YZrFe2CGe2 (Cm)

YZrFe2CGe2 was derived from YScFe2CGe2 (Cm) by replacing Sc by Zr.

Method
The geometry is from r2SCAN (VASP, 520 eV cutoff) under symmetry constraints. Values from PBEsol (VASP) and the machine-learned potential PET-OMat-S follow a separate relaxation.

Computing times, on virtual CPUs of a shared AMD EPYC server
Method | k-points | One run
r2SCAN (VASP) | 12×12×8 | not given
PBEsol (VASP) | 12×12×8 | not given
PET-OMat-S | n/a | under 1 s on 1 CPU
PBEsol+DMFT (w2dynamics) | 10×10×10 | 19 min on 8 CPUs
One run is the wall time to compute the 7-atom cell from scratch, at fixed geometry with those k-points, plus any analysis of its bands, orbitals and charges, which differs between methods. DMFT's k-points and times are for primitive cells, which can have fewer atoms, and one run covers its bands and all the iterations of its loop.

The properties listed below are for a state with no moment on Fe. The formation energy's elemental references include diamond-cubic C. The density of states is a broadened average over interpolated bands, and can be 20% or more from the value at the Fermi level itself.

Structure
The crystal is monoclinic (Cm). Its primitive cell in POSCAR format:
YZrFe2CGe2
1.0
5.2187 -1.9161 0.0101
5.2187 1.9161 0.0101
-4.0785 0 5.2638
C Zr Fe Ge Y
1 1 2 2 1
Direct
0.563 0.563 0.3048
0.115 0.115 0.574
0.3625 0.3625 0.2041
0.7561 0.7561 0.3754
0.3971 0.3971 0.5866
0.718 0.718 0.984
0.0006 0.0006 0.9995

Properties
Property | r2SCAN | PBEsol | PET-OMat-S
Formation energy (eV/atom) | −0.508 | −0.662 | −0.584
Volume per atom (Å³) | 15.06 | 14.74 | 15.24
Bulk modulus (GPa) | n/a | n/a | 135
Density of states at E_F (states/eV per atom) | 0.47 | 0.52 | n/a

It has no band gap in r2SCAN, and the states at the Fermi level are mainly Fe d. Dynamical mean-field theory (PBEsol+DMFT in w2dynamics; U = 6.6 eV and J = 0.82 eV on Fe d) describes the paramagnet at 600 K. Such results depend on U and J. The paramagnet is a Fermi liquid. It has a mass enhancement of 1.2 and no large unscreened d moment.

Stability
At 0 K, PET-OMat-S finds no imaginary vibration in a supercell of 56 atoms.